Relaxed structures: NaS

In NaS, every S atom was replaced by Se or Te. Each began in the structure of NaS, and the atoms and the lattice relaxed within its symmetry.

NaS (P-62m), relaxed in r2SCAN (VASP):
{"group": "P-62m", "cell": {"a": 7.549, "c": 5.356}, "sites": [["Na", "3f", 0, 0.309, 0], ["Na", "3g", 0, 0.6422, 0.5], ["S", "2e", 0, 0, 0.3024], ["S", "4h", "1/3", "2/3", 0.1993]]}

NaS (P-62m), relaxed in LDA (SIESTA):
{"group": "P-62m", "cell": {"a": 7.486, "c": 5.193}, "sites": [["Na", "3f", 0, 0.3125, 0], ["Na", "3g", 0, 0.6457, 0.5], ["S", "2e", 0, 0, 0.2937], ["S", "4h", "1/3", "2/3", 0.2082]]}

NaSe (P-62m), relaxed in r2SCAN (VASP):
{"group": "P-62m", "cell": {"a": 7.919, "c": 5.557}, "sites": [["Na", "3f", 0, 0.3323, 0], ["Na", "3g", 0, 0.6542, 0.5], ["Se", "2e", 0, 0, 0.2838], ["Se", "4h", "1/3", "2/3", 0.2472]]}

NaSe (P-62m), relaxed in PBEsol (VASP):
{"group": "P-62m", "cell": {"a": 7.933, "c": 5.493}, "sites": [["Na", "3f", 0, 0.3316, 0], ["Na", "3g", 0, 0.6549, 0.5], ["Se", "2e", 0, 0, 0.2795], ["Se", "4h", "1/3", "2/3", 0.2479]]}

NaTe (P63/mmc), unstable to distortion according to a learned potential, relaxed in r2SCAN (VASP):
{"group": "P6_3/mmc", "cell": {"a": 4.895, "c": 6.196}, "sites": [["Na", "2c", "1/3", "2/3", 0.25], ["Te", "2a", 0, 0, 0]]}

NaTe (P63/mmc), unstable to distortion according to a learned potential, relaxed in PBEsol (VASP):
{"group": "P6_3/mmc", "cell": {"a": 4.875, "c": 6.136}, "sites": [["Na", "2c", "1/3", "2/3", 0.25], ["Te", "2a", 0, 0, 0]]}

NaTe (P63/mmc), unstable to distortion according to a learned potential, relaxed in LDA (SIESTA):
{"group": "P6_3/mmc", "cell": {"a": 4.768, "c": 6.14}, "sites": [["Na", "2c", "1/3", "2/3", 0.25], ["Te", "2a", 0, 0, 0]]}

NaSe (P63/mmc), held on the lattice of NaS, relaxed in r2SCAN (VASP):
{"group": "P6_3/mmc", "cell": {"a": 4.359, "c": 5.353}, "sites": [["Na", "2c", "1/3", "2/3", 0.25], ["Se", "2a", 0, 0, 0]]}

NaSe (P63/mmc), held on the lattice of NaS, relaxed in PBEsol (VASP):
{"group": "P6_3/mmc", "cell": {"a": 4.382, "c": 5.268}, "sites": [["Na", "2c", "1/3", "2/3", 0.25], ["Se", "2a", 0, 0, 0]]}

NaSe (P63/mmc), held on the lattice of NaS, relaxed in LDA (SIESTA):
{"group": "P6_3/mmc", "cell": {"a": 4.324, "c": 5.181}, "sites": [["Na", "2c", "1/3", "2/3", 0.25], ["Se", "2a", 0, 0, 0]]}
